Relaxed structures: BaAu2P4

In BaAu2P4, every Au atom was replaced by Cu or Ag. Each began in the structure of BaAu2P4, and the atoms and the lattice relaxed within its symmetry.

BaCu2P4 (Fddd), relaxed in HSE06:
{"group": "Fddd", "origin": 2, "cell": {"a": 6.258, "b": 8.559, "c": 22.205}, "sites": [["Ba", "8b", 0.125, 0.125, 0.625], ["Cu", "16g", 0.125, 0.125, 0.4657], ["P", "32h", 0.0664, 0.0046, 0.0461]]}

BaCu2P4 (Fddd), relaxed in PBEsol:
{"group": "Fddd", "origin": 2, "cell": {"a": 6.368, "b": 8.137, "c": 21.172}, "sites": [["Ba", "8b", 0.125, 0.125, 0.625], ["Cu", "16g", 0.125, 0.125, 0.4701], ["P", "32h", 0.0692, 0.2525, 0.2018]]}

BaCu2P4 (Fddd), relaxed in r2SCAN+rVV10:
{"group": "Fddd", "origin": 2, "cell": {"a": 6.311, "b": 8.396, "c": 21.67}, "sites": [["Ba", "8b", 0.125, 0.125, 0.625], ["Cu", "16g", 0.125, 0.125, 0.4681], ["P", "32h", 0.0701, 0.0015, 0.047]]}

BaAg2P4 (Fddd), relaxed in r2SCAN:
{"group": "Fddd", "origin": 2, "cell": {"a": 6.705, "b": 8.618, "c": 22.427}, "sites": [["Ag", "16g", 0.125, 0.125, 0.4661], ["Ba", "8b", 0.125, 0.125, 0.625], ["P", "32h", 0.0605, 0.0078, 0.0461]]}

BaAg2P4 (Fddd), relaxed in r2SCAN+rVV10:
{"group": "Fddd", "origin": 2, "cell": {"a": 6.729, "b": 8.487, "c": 22.051}, "sites": [["Ag", "16g", 0.125, 0.125, 0.4665], ["Ba", "8b", 0.125, 0.125, 0.625], ["P", "32h", 0.06, 0.0063, 0.0469]]}

BaCu2P4 (Fddd), held on the lattice of BaAu2P4, relaxed in HSE06:
{"group": "Fddd", "origin": 2, "cell": {"a": 6.401, "b": 9.109, "c": 22.484}, "sites": [["Ba", "8b", 0.125, 0.125, 0.625], ["Cu", "16g", 0.125, 0.125, 0.465], ["P", "32h", 0.0751, 0.0092, 0.0445]]}

BaCu2P4 (Fddd), held on the lattice of BaAu2P4, relaxed in PBEsol:
{"group": "Fddd", "origin": 2, "cell": {"a": 6.553, "b": 8.731, "c": 21.437}, "sites": [["Ba", "8b", 0.125, 0.125, 0.625], ["Cu", "16g", 0.125, 0.125, 0.4685], ["P", "32h", 0.079, 0.003, 0.0463]]}

BaCu2P4 (Fddd), held on the lattice of BaAu2P4, relaxed in r2SCAN:
{"group": "Fddd", "origin": 2, "cell": {"a": 6.457, "b": 9.07, "c": 22.282}, "sites": [["Ba", "8b", 0.125, 0.125, 0.625], ["Cu", "16g", 0.125, 0.125, 0.467], ["P", "32h", 0.0798, 0.0077, 0.0445]]}

BaCu2P4 (Fddd), held on the lattice of BaAu2P4, relaxed in r2SCAN+rVV10:
{"group": "Fddd", "origin": 2, "cell": {"a": 6.497, "b": 8.936, "c": 21.843}, "sites": [["Ba", "8b", 0.125, 0.125, 0.625], ["Cu", "16g", 0.125, 0.125, 0.4672], ["P", "32h", 0.0793, 0.006, 0.0454]]}
